Crystal record: Al5BO (C2)

This crystal was modelled from B6O (R-3m) by replacing 83.3% of the B by Al in an ordered pattern.

How was it computed?
The geometry is from r2SCAN (VASP, 520 eV cutoff) under symmetry constraints. Values from PBEsol (VASP) and the machine-learned potential MACE-MPA-0 follow a separate relaxation.

Computing times, on virtual CPUs of a shared Intel Xeon server
Method | k-points | One run
r2SCAN (VASP) | 6×6×6 | not given
r2SCAN (GPAW) | 6×6×6 | 7 min on 8 CPUs
PBEsol (VASP) | 6×6×6 | not given
SCAN (VASP) | 6×6×6 | not given
MACE-MPA-0 | n/a | under 1 s on 1 CPU
One run is the wall time to compute the 14-atom cell from scratch, at fixed geometry with those k-points, plus any analysis of its bands, orbitals and charges, which differs between methods.

The density of states is a broadened average over interpolated bands, and can be 20% or more from the value at the Fermi level itself.

What does the calculation predict?
Method | Formation energy (eV/atom) | Volume per atom (Å³) | Bulk modulus (GPa) | Density of states within 0.4 eV of E_F (states/eV per atom)
r2SCAN | −0.452 | 17.85 | n/a | 0.09
PBEsol | −0.347 | 17.80 | n/a | 0.15
MACE-MPA-0 | −0.432 | 17.57 | 62 | n/a

It has no band gap in r2SCAN.

What is known of its stability?
At 0 K, MACE-MPA-0 finds no imaginary vibration in a supercell of 56 atoms. Its r2SCAN energy of mixing from B6O and Al6O in the R-3m structure is +106 meV/atom.

Where are the atoms?
data_Al5BO
_symmetry_space_group_name_H-M 'C2'
_symmetry_Int_Tables_number 5
_cell_length_a 11.778
_cell_length_b 7.097
_cell_length_c 7.32
_cell_angle_alpha 90
_cell_angle_beta 125.22
_cell_angle_gamma 90
loop_
_atom_site_label
_atom_site_fract_x
_atom_site_fract_y
_atom_site_fract_z
Al1 0.068 0.7098 0.2054
Al2 0.2715 0.4953 0.6626
Al3 0.07 0.2895 0.2122
Al4 0.2018 0.1817 0.0126
Al5 0.4925 0.4871 0.3224
B1 0.1542 0.8356 0.0157
O1 0.12 0.5011 0.3758